Relaxed structures: YTiSi2O7

The amount of H in YTiSi2O7 was varied, by putting it in place of one O atom (site 2 of 4) in cells of 33, 22 and 11 atoms. In each cell the atoms and the lattice relaxed.

H substituting for O (site 2 of 4) in YTiSi2O7 (C2), 4.76% H, spin-polarized, relaxed in r2SCAN:
33
Lattice="-5.788 -0.016 -4.5842 -4.1911 -4.3161 4.596 -4.176 4.3138 4.6073" pbc="T T T"
O -7.255 -1.707 -1.311
O -4.551 -0.372 -1.043
O -8.213 1.253 -0.94
Y -6.681 -0.031 -0.035
Ti -3.327 0.996 -0.016
Y -9.948 4.286 0.028
Ti -9.956 1.01 0.055
O -8.457 -3.005 0.965
O -2.117 -0.375 1.003
O -5.08 1.227 0.959
O -8.72 -0.375 1.093
O -9.418 2.585 1.336
H -6.096 -1.697 1.484
Si -8.88 -1.768 1.924
Si -2.229 -1.748 1.858
Si -5.509 2.507 1.903
O -3.806 -2.13 2.164
O -7.059 2.156 2.299
O -10.41 -2.116 2.391
Si -11.984 -1.787 2.707
Si -8.59 2.552 2.728
Si -5.272 -1.742 2.764
O -7.994 -1.708 3.283
O -4.71 2.565 3.308
O -12.168 -0.402 3.518
O -5.733 -3.034 3.632
O -5.356 -0.374 3.6
O -9.014 1.343 3.727
Y -7.51 0.002 4.63
Ti -10.834 0.899 4.558
O -9.585 -0.44 5.637
O -5.928 1.291 5.553
O -6.961 -1.764 5.869

H substituting for O (site 2 of 4) in YTiSi2O7 (C2), 4.76% H, spin-polarized, relaxed in PBEsol:
33
Lattice="-5.744 -0.0188 -4.5945 -4.1704 -4.2998 4.6178 -4.148 4.2859 4.625" pbc="T T T"
O -7.193 -1.738 -1.291
O -4.532 -0.363 -1.025
O -8.134 1.238 -0.935
Y -6.627 -0.041 -0.018
Ti -9.884 1.005 0.042
Ti -3.298 1.005 0.001
Y -9.882 4.25 0.057
O -8.349 -3.026 0.977
O -2.084 -0.355 1.032
O -5.051 1.218 0.967
O -8.645 -0.377 1.086
H -6.108 -1.761 1.449
O -9.363 2.558 1.354
Si -8.797 -1.769 1.924
Si -2.21 -1.745 1.87
Si -5.473 2.502 1.914
O -3.795 -2.12 2.163
O -10.335 -2.134 2.36
O -7.01 2.119 2.362
Si -11.899 -1.779 2.732
Si -5.273 -1.741 2.765
Si -8.548 2.533 2.759
O -7.923 -1.705 3.298
O -4.65 2.576 3.317
O -12.049 -0.391 3.571
O -5.345 -0.362 3.609
O -5.697 -3.037 3.667
O -8.992 1.309 3.757
Y -7.453 -0.008 4.64
Ti -10.765 0.9 4.574
O -9.569 -0.427 5.644
O -5.895 1.265 5.569
O -6.948 -1.735 5.91

H substituting for O (site 2 of 4) in YTiSi2O7 (C2), 7.14% H, spin-polarized, relaxed in r2SCAN:
22
Lattice="-6.6561 -0.0214 0.0311 2.4397 -4.3215 4.5912 2.4678 4.3232 4.5779" pbc="T T T"
O -2.1 -0.41 1.02
Si 1.356 -1.753 2.689
Si -1.975 2.546 2.769
O -1.429 -1.718 3.283
O -4.712 2.569 3.297
O 1.224 -0.37 3.546
O 0.957 -2.973 3.685
O -2.4 1.26 3.669
Y 2.443 -4.311 4.602
Ti -0.871 -3.368 4.573
Y -0.894 -0.06 4.599
Ti 2.448 1.013 4.595
O 0.688 1.255 5.527
O -2.676 -3.023 5.567
O -2.945 -0.389 5.678
O 2.986 2.594 5.877
H -0.322 -1.809 6.049
Si -3.114 -1.78 6.506
Si 0.246 2.542 6.458
O 1.974 -2.084 6.847
O -1.304 2.188 6.829
O 0.266 -0.376 8.104

H substituting for O (site 2 of 4) in YTiSi2O7 (C2), 7.14% H, spin-polarized, relaxed in PBEsol:
22
Lattice="-6.6044 -0.0283 0.0334 2.4146 -4.2955 4.6056 2.4517 4.3074 4.5971" pbc="T T T"
Y 0.008 -0.005 0.022
O -2.106 -0.392 1.024
O -3.748 -2.141 2.309
Si 1.322 -1.736 2.719
Si -1.971 2.545 2.761
O -1.392 -1.722 3.303
O -4.664 2.569 3.31
O 1.198 -0.347 3.57
O 0.92 -2.97 3.723
O -2.369 1.255 3.681
Ti -0.868 -3.351 4.562
Y -0.884 -0.05 4.625
Ti -4.163 0.993 4.639
O -2.617 -3.033 5.584
O 0.672 1.248 5.552
O -2.902 -0.382 5.684
O 2.948 2.588 5.91
H -0.381 -1.806 6.047
Si -3.076 -1.772 6.516
Si 0.248 2.533 6.49
O 1.947 -2.078 6.81
O 0.29 -0.353 8.163

H substituting for O (site 2 of 4) in YTiSi2O7 (C2), 14.3% H, spin-polarized, relaxed in r2SCAN:
11
Lattice="0.9036 0.0024 -4.6668 -3.3518 -4.3555 0.0346 -3.3085 4.3237 0.0383" pbc="T T T"
Ti -2.415 0.959 -4.624
O -4.267 1.255 -3.651
O -1.117 -0.407 -3.596
H -1.89 2.534 -3.138
Si -1.346 -1.789 -2.761
O -2.934 -1.981 -2.42
Si -4.415 -1.769 -1.811
O -3.839 2.556 -1.327
O -4.66 -0.391 -1.027
O -1.422 1.313 -0.926
Y -3.324 4.258 0.015

H substituting for O (site 2 of 4) in YTiSi2O7 (C2), 14.3% H, spin-polarized, relaxed in PBEsol:
11
Lattice="0.892 -0.0096 -4.6823 -3.3551 -4.3237 0.0145 -3.2547 4.2485 0.0516" pbc="T T T"
Y -2.359 4.16 -4.619
O -4.189 1.184 -3.67
O -1.148 -0.396 -3.627
H -1.912 2.458 -3.154
Si -1.344 -1.787 -2.785
O -2.93 -2.03 -2.444
Si -4.417 -1.768 -1.832
O -3.773 2.504 -1.331
O -4.607 -0.387 -1.011
O -1.413 1.278 -0.902
Ti -3.278 0.936 0.013
